Relaxed structures: PbSnI4

Sheets with different numbers of (100) layers were taken from layered PbSnI4, stacked as in the bulk. Indices refer to the conventional cell of the ordered crystal (P2/m). On the hexagonal axes of the simpler crystal in which Sn and Pb aren't told apart, (100) is of the type {0001}. Each sheet stands free in vacuum, and its atoms and in-plane lattice relaxed.

A sheet of PbSnI4 (P2/m), 1 layer, relaxed in PBE+D3(BJ) (Quantum ESPRESSO):
6
Lattice="7.7977 0 0 0 4.5021 0 0 0 16.7868" pbc="T T F"
I 5.163 0 6.508
I 1.335 2.251 6.486
Pb 0 0 8.393
Sn 3.899 2.251 8.393
I 2.634 0 10.278
I 6.462 2.251 10.3

A sheet of PbSnI4 (P2/m), 2 layers, relaxed in PBE+D3(BJ) (Quantum ESPRESSO):
12
Lattice="7.7752 0 0 0 4.4904 0 0 0 23.7595" pbc="T T F"
I 5.148 0 6.48
I 1.331 2.245 6.466
Pb 7.774 0 8.376
Sn 3.889 2.245 8.367
I 2.628 0 10.252
I 6.443 2.245 10.284
I 5.147 0 13.507
I 1.332 2.245 13.475
Pb 0.002 0 15.383
Sn 3.886 2.245 15.392
I 2.627 0 17.279
I 6.444 2.245 17.293

A sheet of PbSnI4 (P2/m), 3 layers, relaxed in PBE+D3(BJ) (Quantum ESPRESSO):
18
Lattice="7.7984 0 0 0 4.5018 0 0 0 30.7322" pbc="T T F"
I 5.165 0 6.492
I 1.335 2.251 6.474
Pb 7.797 0 8.381
Sn 3.9 2.251 8.372
I 2.636 0 10.249
I 6.463 2.251 10.28
I 5.164 0 13.495
I 1.335 2.251 13.468
Pb 0 0 15.366
Sn 3.899 2.251 15.366
I 2.634 0 17.238
I 6.463 2.251 17.265
I 5.162 0 20.483
I 1.335 2.251 20.452
Pb 0.001 0 22.352
Sn 3.898 2.251 22.36
I 2.633 0 24.24
I 6.463 2.251 24.258
